Relaxed structures: MgMnGe

One point defect at a time was put into MgMnGe: Mg vacancy; Ge-on-Mn antisite. The perfect cell has 24 atoms. Its lattice was held, and the atoms relaxed.

A neutral Mg vacancy in MgMnGe (P4/nmm), 24-atom cell, spin-polarized, relaxed in PBE (VASP):
{"group": "I4mm", "cell": {"a": 7.767, "c": 13.022}, "sites": [["Ge", "2a", 0, 0, 0.1071], ["Ge", "2a", 0, 0, 0.6173], ["Ge", "4b", 0, 0.5, 0.1228], ["Ge", "8c", 0.2439, 0.2439, 0.381], ["Mg", "2a", 0, 0, 0.837], ["Mg", "4b", 0, 0.5, 0.3336], ["Mg", "8c", 0.2482, 0.2482, 0.1671], ["Mn", "8d", 0, 0.2528, 0.501], ["Mn", "8d", 0, 0.2554, 0.9987]]}

A neutral Ge-on-Mn antisite in MgMnGe (P4/nmm), 24-atom cell, spin-polarized, relaxed in PBE (VASP):
{"group": "I-4m2", "cell": {"a": 7.767, "c": 13.022}, "sites": [["Ge", "2a", 0, 0, 0], ["Ge", "8i", 0, 0.2586, 0.6134], ["Ge", "8i", 0, 0.266, 0.1333], ["Mg", "8i", 0, 0.2359, 0.34], ["Mg", "8i", 0, 0.2543, 0.8285], ["Mn", "2b", 0, 0, 0.5], ["Mn", "4f", 0, 0.5, 0.0065], ["Mn", "8g", 0.2373, 0.2373, 0]]}
